Relaxed structures: Ga3Al3AsP5

Hydrostatic pressure was applied to Ga3Al3AsP5. The atoms and the lattice relaxed at each pressure.

Ga3Al3AsP5 (P1), at 0.5 GPa, relaxed in PBE (VASP):
12
Lattice="5.5331 -0.0002 -0.0003 2.7664 1.9485 -5.8659 0.0003 7.8227 0.0004" pbc="T T T"
P 4.149 7.829 -5.853
Ga 8.289 9.767 -5.86
Al 2.812 5.866 -5.816
Ga 5.575 3.903 -3.957
P 6.913 1.931 -3.917
P 6.916 5.884 -3.916
Al 5.523 7.823 -3.916
Al 2.731 1.906 -1.962
Ga 2.736 5.907 -1.95
P 4.151 7.825 -1.961
As 4.154 3.9 -1.947
P 1.382 1.945 -0.005

Ga3Al3AsP5 (P1), at 1 GPa, relaxed in PBE (VASP):
12
Lattice="5.5216 -0.0003 -0.0003 2.7607 1.9444 -5.8537 0.0002 7.8064 0.0005" pbc="T T T"
Al 2.806 5.853 -5.804
P 4.141 7.813 -5.841
Ga 8.272 9.746 -5.848
P 6.899 1.927 -3.909
Ga 5.563 3.895 -3.949
P 6.902 5.872 -3.908
Al 5.512 7.806 -3.908
Al 2.726 1.902 -1.958
P 4.143 7.809 -1.956
As 4.145 3.892 -1.943
Ga 2.73 5.894 -1.946
P 1.379 1.94 -0.005

Ga3Al3AsP5 (P1), at 1.5 GPa, relaxed in PBE (VASP):
12
Lattice="5.5106 -0.0003 -0.0003 2.7553 1.9404 -5.8418 0.0002 7.7906 0.0006" pbc="T T T"
Al 2.801 5.841 -5.792
P 4.132 7.797 -5.829
Ga 8.255 9.726 -5.836
P 6.885 1.923 -3.901
Ga 5.552 3.887 -3.941
P 6.888 5.86 -3.9
Al 5.501 7.79 -3.9
Al 2.72 1.898 -1.954
P 4.135 7.793 -1.952
As 4.137 3.884 -1.939
Ga 2.725 5.883 -1.942
P 1.376 1.936 -0.005

Ga3Al3AsP5 (P1), at 2 GPa, relaxed in PBE (VASP):
12
Lattice="5.4998 -0.0003 -0.0004 2.7499 1.9365 -5.8303 0.0002 7.7752 0.0006" pbc="T T T"
Al 2.796 5.829 -5.781
P 4.124 7.782 -5.818
Ga 8.239 9.707 -5.824
P 6.871 1.919 -3.894
Ga 5.541 3.88 -3.933
P 6.874 5.848 -3.892
Al 5.49 7.775 -3.893
Al 2.715 1.895 -1.95
As 4.129 3.877 -1.935
Ga 2.719 5.872 -1.938
P 4.127 7.777 -1.948
P 1.374 1.932 -0.004
